Computed properties of Hf2FeNi9 (P4/mmm)

Hf2FeNi9 was modelled from Zr2FeNi9 (P4/mmm) by replacing Zr by Hf.

Our DFT code relaxed the cell in r2SCAN, with our DFT code's soft PAW datasets, plane waves to 500 eV, Gaussian smearing of 0.1 eV. A copy was also relaxed with the hybrid HSE06 (our DFT code) and PBEsol (our DFT code).

Computing times, on virtual CPUs of a shared AMD EPYC server
Method | k-points | One run
r2SCAN (our DFT code) | 8×8×3 | 2.2 min on 1 CPU
r2SCAN (GPAW) | 8×8×3 | not given
PBEsol (our DFT code) | 8×8×3 | 84 s on 1 CPU
r2SCAN+rVV10 (our DFT code) | 8×8×3 | 83 s on 1 CPU
HISS (our DFT code) | 8×8×3 | 2.6 min on 16 CPUs
HSE06 (our DFT code) | 8×8×3 | 85 s on 16 CPUs
PBEsol+DMFT (w2dynamics) | 10×10×4 | not given
One run is the wall time to compute the 12-atom cell from scratch, at fixed geometry with those k-points, plus any analysis of its bands, orbitals and charges, which differs between methods. DMFT's k-points and times are for primitive cells, which can have fewer atoms, and one run covers its bands and all the iterations of its loop.

HSE06 tends to make a metal's bands too wide and its moments too large, so a GGA is often nearer to measurement. The density of states is a broadened average over interpolated bands, and can be 20% or more from the value at the Fermi level itself. Bulk Hf2FeNi9 was computed with parallel spins. At its relaxed geometry under PBEsol, the lower of two antiparallel starts ends within 15 meV per magnetic atom, so the true order is left open.

The crystal is tetragonal (P4/mmm). Its primitive cell in fractional coordinates:
a, b, c = 3.651, 3.651, 10.831 Å; α, β, γ = 90°, 90°, 90°
Fe 0 0 0
Ni 0.5 0.5 0
Ni 0 0.5 0.5
Ni 0.5 0 0.5
Ni 0.5 0.5 0.3287
Ni 0.5 0.5 0.6713
Ni 0 0.5 0.1536
Ni 0 0.5 0.8464
Ni 0.5 0 0.1536
Ni 0.5 0 0.8464
Hf 0 0 0.3265
Hf 0 0 0.6735

Property | Method and value
Formation energy (eV/atom) | r2SCAN gives −0.337, HSE06 gives −0.364, PBEsol gives −0.354
Spin moment per atom (μB) | r2SCAN gives 0.45, HSE06 gives 0.49, PBEsol gives 0.41
Volume per atom (Å³) | r2SCAN gives 12.03, HSE06 gives 12.17, PBEsol gives 11.86
Density of states within 0.4 eV of E_F (states/eV per atom) | r2SCAN gives 0.35, HSE06 gives 0.19, PBEsol gives 0.53
Highest phonon at Γ (cm⁻¹) | PBEsol gives 277

It has no band gap in r2SCAN, and the states at the Fermi level are mainly Ni d. It has none in HISS or HSE06 either. Dynamical mean-field theory (PBEsol+DMFT in w2dynamics; U = 6.6 eV and J = 0.82 eV on Fe d; U = 8.5 eV and J = 0.93 eV on Ni d) describes the paramagnet at 600 K. Such results depend on U and J. The paramagnet is a bad metal, in which d electrons of Fe scatter too strongly to form quasiparticles, so it has no mass enhancement. It has unscreened d moments of up to 2.7 μB.

At 0 K, PBEsol finds no imaginary vibration at the zone centre.